Crystal record: CoNi2WO6 (R3)

This crystal was modelled from CoNi2TeO6 (R3; itself made from Ni3TeO6 by substitution) by replacing Te by W.

How was it computed?
PBE: plane-wave DFT (GPAW), gave the structure
SevenNet-l3i5: machine-learned potential, relaxed for itself

Computing times, on virtual CPUs of a shared server
Method | k-points | One run
PBE (GPAW) | 6×6×6 | 3.6 min on 8 CPUs
HSE06 (VASP) | 3×3×3 | not given
SevenNet-l3i5 | n/a | under 1 s on 1 CPU
One run is the wall time to compute the 10-atom cell from scratch, at fixed geometry with those k-points, plus any analysis of its bands, orbitals and charges, which differs between methods.

PBE often misses the gap of magnetic compounds like this one. Bulk CoNi2WO6 was computed with one antiparallel order, which can lower its symmetry. At its relaxed geometry under PBE, the parallel order ends about 40 meV per magnetic atom higher, and no other order was tried.

Where are the atoms?
The crystal is trigonal (R3). Its primitive cell in POSCAR format:
CoNi2WO6
1.0
2.5286 1.4599 -4.7232
0 -2.9198 -4.7232
-2.5286 1.4599 -4.7232
O Co Ni W
6 1 2 1
Direct
0.7951 0.4458 0.0909
0.4458 0.0909 0.7951
0.0909 0.7951 0.4458
0.6104 0.9196 0.3174
0.3174 0.6104 0.9196
0.9196 0.3174 0.6104
0.5116 0.5116 0.5116
0.0143 0.0143 0.0143
0.2167 0.2167 0.2167
0.7097 0.7097 0.7097

What does the calculation predict?
Property | Method and value
Formation energy (eV/atom) | PBE gives −1.197
Spin moment per atom (μB) | PBE gives 0.30
Volume per atom (Å³) | PBE gives 10.46, SevenNet-l3i5 gives 10.89
Bulk modulus (GPa) | SevenNet-l3i5 gives 137

It has no band gap in PBE. Local-orbital PBE in the program CP2K has no result, as it didn't converge within the allowed steps.

What is known of its stability?
At 0 K, SevenNet-l3i5 finds no imaginary vibration in a supercell of 80 atoms.